Relaxed structures: La3Sc

Films of La3Sc with (100) faces were cut to different thicknesses. Each has the bulk's composition, and bare surfaces. Indices refer to the conventional cell of the ordered crystal (Imm2). On the hexagonal axes of the simpler crystal in which Sc and La aren't told apart, (100) is of the type {11-20}. The in-plane lattice was held at the bulk's, and all atoms relaxed.

The (100) surface of La3Sc (Imm2), 3.6 Å film, relaxed in PBEsol:
8
Lattice="11.5568 0 0 0 6.104 0 0 0 14.7938" pbc="T T F"
La 2.921 4.587 6.362
La 8.635 4.587 6.362
La 0 1.518 6.458
Sc 5.778 1.515 6.625
Sc 0 4.567 8.169
La 5.778 4.57 8.336
La 2.857 1.535 8.431
La 8.7 1.535 8.431

The (100) surface of La3Sc (Imm2), 5.4 Å film, relaxed in PBEsol:
12
Lattice="11.5568 0 0 0 6.104 0 0 0 16.5876" pbc="T T F"
La 0 1.306 6.49
La 2.85 4.852 6.453
La 8.707 4.852 6.453
Sc 5.778 1.141 6.734
La 2.903 2.062 8.294
La 8.654 2.062 8.294
Sc 0 4.124 8.294
La 5.778 4.075 8.294
Sc 5.778 1.141 9.854
La 0 1.306 10.097
La 2.85 4.852 10.134
La 8.707 4.852 10.134

The (100) surface of La3Sc (Imm2), 7.2 Å film, relaxed in PBEsol:
16
Lattice="11.5568 0 0 0 6.104 0 0 0 18.3814" pbc="T T F"
La 2.857 4.745 6.428
La 8.7 4.745 6.428
La 0 1.371 6.602
Sc 5.778 1.198 6.721
La 5.778 4.19 8.253
Sc 0 4.204 8.421
La 2.931 1.982 8.454
La 8.626 1.982 8.454
La 2.848 5.034 9.927
La 8.709 5.034 9.927
Sc 5.778 1.152 9.961
La 0 1.138 10.128
Sc 0 4.25 11.66
La 5.778 4.423 11.78
La 2.921 1.693 11.953
La 8.636 1.693 11.953
